Relaxed structures: Cd2SeTe

In Cd2SeTe, a fraction x of the Cd atoms was replaced by Zn. Every composition used one cell of 12 atoms with 6 of these sites, and the atoms and the lattice relaxed.

ZnCdSeTe (Cm), relaxed in PBEsol:
{"group": "Cm", "cell": {"a": 7.411, "b": 12.847, "c": 7.04, "beta": 90.04}, "sites": [["Cd", "2a", 0.1621, 0.5, 0.0136], ["Cd", "4b", 0.3369, 0.3295, 0.4814], ["Se", "2a", 0.3144, 0, 0.1347], ["Se", "4b", 0.343, 0.3241, 0.1088], ["Te", "2a", 0.1506, 0.5, 0.6151], ["Te", "4b", 0.1746, 0.1583, 0.6425], ["Zn", "2a", 0.3257, 0, 0.482], ["Zn", "4b", 0.1691, 0.1645, 0.0166]]}
